Computed properties of ScGaP (P-62m)

ScGaP was built from ScIrP (P-62m) by replacing Ir by Ga.

Method
Structure relaxed by PBEsol in the program VASP. Relaxed separately: the machine-learned potential PET-OMat-S.

Computing times, on virtual CPUs of a shared server
Method | k-points | One run
PBEsol (VASP) | 6×6×8 | 2.2 min on 1 CPU
PET-OMat-S | n/a | under 1 s on 1 CPU
One run is the wall time to compute the 9-atom cell from scratch, at fixed geometry with those k-points, plus any analysis of its bands, orbitals and charges, which differs between methods.

A machine-learned potential finds that this structure, once disturbed, distorts and gains at least 88 meV per atom. The density of states is a broadened average over interpolated bands, and can be 20% or more from the value at the Fermi level itself. The formation energy's elemental references include orthorhombic P.

Structure
The crystal is hexagonal (P-62m). Its primitive cell in POSCAR format:
ScGaP
1.0
6.9434 0 0
-3.4717 6.0131 0
0 0 3.5866
P Sc Ga
3 3 3
Direct
0.6667 0.3333 0
0.3333 0.6667 0
0 0 0.5
0 0.3862 0.5
0.6138 0.6138 0.5
0.3862 0 0.5
0 0.7314 0
0.2686 0.2686 0
0.7314 0 0

Properties
Method | Formation energy (eV/atom) | Volume per atom (Å³) | Density of states at E_F (states/eV per atom)
PBEsol | −0.697 | 16.64 | 0.39
PET-OMat-S | −0.622 | 17.36 | n/a

It has no band gap in PBEsol.

Stability
At 0 K, PET-OMat-S finds it unstable, with imaginary vibration at the zone centre (down to 85i cm⁻¹).